Computed properties of Sc2In2C (R-3m)

Sc2In2C was built from Zr2In2C (R-3m) by replacing Zr by Sc.

Method
We optimised the atoms and lattice with plane-wave r2SCAN in our DFT code, keeping the symmetry. We then ran the hybrid HSE06 (our DFT code) on the result. For comparison we relaxed it with PBEsol (our DFT code) and the machine-learned potential PET-OMAD-S.

Computing times, on virtual CPUs of a shared AMD EPYC server
Method | k-points | One run
r2SCAN (our DFT code) | 14×14×14 | 90 s on 1 CPU
r2SCAN (VASP) | 14×14×14 | not given
PBEsol (our DFT code) | 14×14×14 | 52 s on 1 CPU
v2-sregTM (VASP) | 14×14×14 | not given
r2SCAN+SOC (our DFT code) | 14×14×14 | 1.8 min on 2 CPUs
HSE06 (our DFT code) | 11×11×11 | 40 s on 12 CPUs
PET-OMAD-S | n/a | under 1 s on 1 CPU
One run is the wall time to compute the 5-atom cell from scratch, at fixed geometry with those k-points, plus any analysis of its bands, orbitals and charges, which differs between methods.

A machine-learned potential finds that this structure, once disturbed, distorts and gains at least 30 meV per atom. The formation energy's elemental references include diamond-cubic C. HSE06 tends to make a metal's bands too wide and its moments too large, so a GGA is often nearer to measurement. The density of states is a broadened average over interpolated bands, and can be 20% or more from the value at the Fermi level itself. A review of the runs doubts the density of states from HSE06 (our DFT code), as the k-mesh, or the interpolation on it, may be too coarse.

Structure
The crystal is trigonal (R-3m). Its primitive cell in JSON:
{"lattice_angstrom": [[3.3601, 0.0, 0.0], [-1.68, -2.9099, 0.0], [0.0, 1.9399, -10.3305]], "species": ["C", "Sc", "Sc", "In", "In"], "fractional": [[0.0, 0.0, 0.0], [0.7057, 0.4115, 0.1172], [0.2943, 0.5885, 0.8828], [0.5456, 0.0913, 0.6369], [0.4544, 0.9087, 0.3631]]}

Properties
Property | Method and value
Formation energy (eV/atom) | r2SCAN gives −0.584, PBEsol gives −0.477, PET-OMAD-S gives −0.483
Volume per atom (Å³) | r2SCAN gives 20.20, PBEsol gives 19.63, PET-OMAD-S gives 19.62
Density of states at E_F (states/eV per atom) | r2SCAN gives 0.45, HSE06 gives 0.32, PBEsol gives 0.58
Highest phonon at Γ (cm⁻¹) | PBEsol gives 500, PET-OMAD-S gives 508

It has no band gap in r2SCAN, and the states at the Fermi level are mainly Sc d and In p. It has none in HSE06 either.

Stability
At 0 K, PBEsol finds it unstable against strain.